Relaxed structures: Si5C

In Si5C, every C atom was replaced by Ge or Sn. Each began in the structure of Si5C, and the atoms and the lattice relaxed within its symmetry.

Si5C (P3m1), relaxed in optPBE-vdW (VASP):
{"group": "P3m1", "cell": {"a": 3.634, "c": 9.025}, "sites": [["C", "1a", 0, 0, 0.5057], ["Si", "1a", 0, 0, 0.7192], ["Si", "1b", "1/3", "2/3", 0.0814], ["Si", "1b", "1/3", "2/3", 0.8205], ["Si", "1c", "2/3", "1/3", 0.1809], ["Si", "1c", "2/3", "1/3", 0.4422]]}

Si5C (P3m1), relaxed in LAK (VASP):
{"group": "P3m1", "cell": {"a": 3.622, "c": 8.986}, "sites": [["C", "1a", 0, 0, 0.5061], ["Si", "1a", 0, 0, 0.7201], ["Si", "1b", "1/3", "2/3", 0.0817], ["Si", "1b", "1/3", "2/3", 0.8206], ["Si", "1c", "2/3", "1/3", 0.18], ["Si", "1c", "2/3", "1/3", 0.4414]]}

Si5C (P3m1), relaxed in HSE06 (our DFT code):
{"group": "P3m1", "cell": {"a": 3.588, "c": 8.969}, "sites": [["C", "1a", 0, 0, 0.5049], ["Si", "1a", 0, 0, 0.718], ["Si", "1b", "1/3", "2/3", 0.0811], ["Si", "1b", "1/3", "2/3", 0.8208], ["Si", "1c", "2/3", "1/3", 0.182], ["Si", "1c", "2/3", "1/3", 0.443]]}

Si5Sn (P3m1), relaxed in optPBE-vdW (VASP):
{"group": "P3m1", "cell": {"a": 4.012, "c": 9.878}, "sites": [["Si", "1a", 0, 0, 0.7671], ["Si", "1b", "1/3", "2/3", 0.0832], ["Si", "1b", "1/3", "2/3", 0.8422], ["Si", "1c", "2/3", "1/3", 0.1587], ["Si", "1c", "2/3", "1/3", 0.3976], ["Sn", "1a", 0, 0, 0.5012]]}

Si5Sn (P3m1), relaxed in LAK (VASP):
{"group": "P3m1", "cell": {"a": 4.006, "c": 9.867}, "sites": [["Si", "1a", 0, 0, 0.7679], ["Si", "1b", "1/3", "2/3", 0.0831], ["Si", "1b", "1/3", "2/3", 0.8429], ["Si", "1c", "2/3", "1/3", 0.1587], ["Si", "1c", "2/3", "1/3", 0.3966], ["Sn", "1a", 0, 0, 0.5008]]}
